Orthorhombic ZnPb4SSe4 from first principles

ZnPb4SSe4 was derived from MgCd4SSe4 (Imm2; itself made from CdSe by substitution) by replacing Mg by Zn, then replacing Cd by Pb.

Method
The geometry is from r2SCAN (our DFT code, 500 eV cutoff) under symmetry constraints. Single-point runs followed with the hybrid HSE06 (VASP). Values from PBEsol (our DFT code) follow a separate relaxation.

Computing times, on virtual CPUs of a shared AMD EPYC server
Method | k-points | One run
r2SCAN (our DFT code) | 5×5×5 | 2 min on 1 CPU
PBEsol (our DFT code) | 5×5×5 | 72 s on 1 CPU
SCAN (VASP) | 5×5×5 | not given
TASK (VASP) | 5×5×5 | not given
HSE06 (VASP) | 3×3×3 | not given
HISS (our DFT code) | 4×4×4 | 2.9 min on 4 CPUs
One run is the wall time to compute the 10-atom cell from scratch, at fixed geometry with those k-points, plus any analysis of its bands, orbitals and charges, which differs between methods. Semilocal runs correct the energies, forces and stresses of HISS (our DFT code) for a coarse k-mesh, and a single run's time leaves them out.

An atom moved by 0.8 Å as the cell relaxed, so its bonds may not be those that it was built with. The cell's proportions changed by 102% as it relaxed. A machine-learned potential finds that this structure, once disturbed, distorts and gains at least 45 meV per atom. Spin-orbit coupling is left out of the properties listed below, though the crystal holds Pb. The formation energy's elemental references include the S8 molecule.

Structure
Orthorhombic, Imm2 (No. 44), with a = 4.138 Å, b = 6.057 Å, c = 21.551 Å
Zn 2a (0, 0, 0.2136)
S 2b (1/2, 0, 0.1496)
Se 2b (0, 1/2, 0.4336), 2b (1/2, 0, 0.3117), 2b (0, 1/2, 0.2262), 2b (0, 1/2, 0.0240)
Pb 2a (0, 0, 0.0289), 2a (0, 0, 0.4158), 2a (0, 0, 0.8201), 2a (0, 0, 0.6265)

Properties
Property | Method and value
Band gap (eV) | r2SCAN gives 0.41, HSE06 gives 0.66, PBEsol gives 0.00
Formation energy (eV/atom) | r2SCAN gives −0.600, PBEsol gives −0.467
Volume per atom (Å³) | r2SCAN gives 27.01, PBEsol gives 25.80
Harmonic-mean electron mass (m_e) | r2SCAN gives 0.244

In r2SCAN the valence edge is mainly Se p and Pb s; the conduction edge is mainly Pb p and Zn s. TASK in the program VASP disagrees on the band gap, giving 1.02 eV. The hybrid HISS in our DFT code disagrees on the band gap, giving 0.98 eV.

Stability
At 0 K, r2SCAN finds it unstable, with imaginary vibration at the zone centre (down to 112i cm⁻¹).